Computed properties of Y2Zn6Mg (P-3m1)

This crystal was derived from Y2Zn6In (P-3m1) by replacing In by Mg.

Method
Structure relaxed by r2SCAN in our DFT code. Also run on that structure: the hybrid HSE06 (our DFT code). Relaxed separately: PBEsol (our DFT code) and the machine-learned potential PET-MAD-S 1.6.

Computing times, on virtual CPUs of a shared Intel Xeon server
Method | k-points | One run
r2SCAN (our DFT code) | 7×7×6 | 1.7 min on 1 CPU
r2SCAN (GPAW) | 7×7×6 | not given
PBEsol (our DFT code) | 7×7×6 | 77 s on 1 CPU
r2SCAN+SOC (our DFT code) | 7×7×6 | 1.9 min on 2 CPUs
HSE06 (our DFT code) | 7×7×6 | 88 s on 8 CPUs
HISS (our DFT code) | 7×7×6 | 83 s on 8 CPUs
PET-MAD-S 1.6 | n/a | under 1 s on 1 CPU
One run is the wall time to compute the 9-atom cell from scratch, at fixed geometry with those k-points, plus any analysis of its bands, orbitals and charges, which differs between methods.

HSE06 tends to make a metal's bands too wide and its moments too large, so a GGA is often nearer to measurement. The density of states is a broadened average over interpolated bands, and can be 20% or more from the value at the Fermi level itself.

Structure
data_Y2Zn6Mg
_symmetry_space_group_name_H-M 'P-3m1'
_symmetry_Int_Tables_number 164
_cell_length_a 5.788
_cell_length_b 5.788
_cell_length_c 5.798
_cell_angle_alpha 90
_cell_angle_beta 90
_cell_angle_gamma 120
loop_
_atom_site_label
_atom_site_fract_x
_atom_site_fract_y
_atom_site_fract_z
Zn1 0.3652 0.1826 0.3457
Y1 0.3333 0.6667 0.15
Mg1 0 0 0

Stability
At 0 K, PBEsol finds an imaginary vibration in a supercell of 72 atoms, which may only come from too few k-points.

Properties
Property | r2SCAN | HSE06 | PBEsol | PET-MAD-S 1.6
Formation energy (eV/atom) | −0.295 | n/a | −0.269 | −0.332
Volume per atom (Å³) | 18.69 | n/a | 18.22 | 18.68
Bulk modulus (GPa) | n/a | n/a | n/a | 66
Density of states at E_F (states/eV per atom) | 0.65 | 0.58 | 0.69 | n/a
Highest phonon at Γ (cm⁻¹) | n/a | n/a | 299 | 280

It has no band gap in r2SCAN, and the states at the Fermi level are mainly Y d and Zn p. It has none in HSE06 or HISS either.